Orthorhombic La2Cu2In from first principles

This crystal was modelled from Ba2Cu2In (Immm) by replacing Ba by La.

PBEsol: plane-wave DFT, gave the structure
HSE06: hybrid DFT, relaxed for itself
PET-OMat-S: machine-learned potential, relaxed for itself
r2SCAN: meta-GGA DFT, relaxed for itself

Computing times, on virtual CPUs of a shared Intel Xeon server
Method | k-points | One run
PBEsol | 11×11×11 | 2 min on 1 CPU
r2SCAN | 11×11×11 | 2.1 min on 1 CPU
HSE12s | 9×9×9 | 68 s on 12 CPUs
HSE06 | 9×9×9 | 57 s on 12 CPUs
PET-OMat-S | n/a | under 1 s on 1 CPU
One run is the wall time to compute the 5-atom cell from scratch, at fixed geometry with those k-points, plus any analysis of its bands, orbitals and charges, which differs between methods.

HSE06 tends to make a metal's bands too wide and its moments too large, so a GGA is often nearer to measurement. The density of states is a broadened average over interpolated bands, and can be 20% or more from the value at the Fermi level itself.

data_La2Cu2In
_symmetry_space_group_name_H-M 'Immm'
_symmetry_Int_Tables_number 71
_cell_length_a 4.512
_cell_length_b 5.985
_cell_length_c 8.456
_cell_angle_alpha 90
_cell_angle_beta 90
_cell_angle_gamma 90
loop_
_atom_site_label
_atom_site_fract_x
_atom_site_fract_y
_atom_site_fract_z
Cu1 0 0.2906 0
In1 0.5 0 0
La1 0 0 0.2962

At 0 K, PBEsol finds no imaginary vibration at the zone centre.

Formation energy (eV/atom): PBEsol gives −0.305, HSE06 gives −0.382, PET-OMat-S gives −0.336, r2SCAN gives −0.357
Volume per atom (Å³): PBEsol gives 22.83, HSE06 gives 24.29, PET-OMat-S gives 23.98, r2SCAN gives 23.88
Bulk modulus (GPa): PBEsol gives 66, PET-OMat-S gives 53, r2SCAN gives 62
Density of states at E_F (states/eV per atom): PBEsol gives 0.82, HSE06 gives 0.59, r2SCAN gives 0.75
Shear modulus (GPa): PBEsol gives 20, PET-OMat-S gives 20, r2SCAN gives 18
Debye temperature from elasticity (K): PBEsol gives 194, PET-OMat-S gives 193, r2SCAN gives 183
Highest phonon at Γ (cm⁻¹): PBEsol gives 162, PET-OMat-S gives 154, r2SCAN gives 158

It has no band gap in PBEsol, and the states at the Fermi level are mainly La d. It has none in HSE12s or HSE06 either.

A sample of this composition has been made, with a cell that fits P4/mbm (Mishra et al., 2001).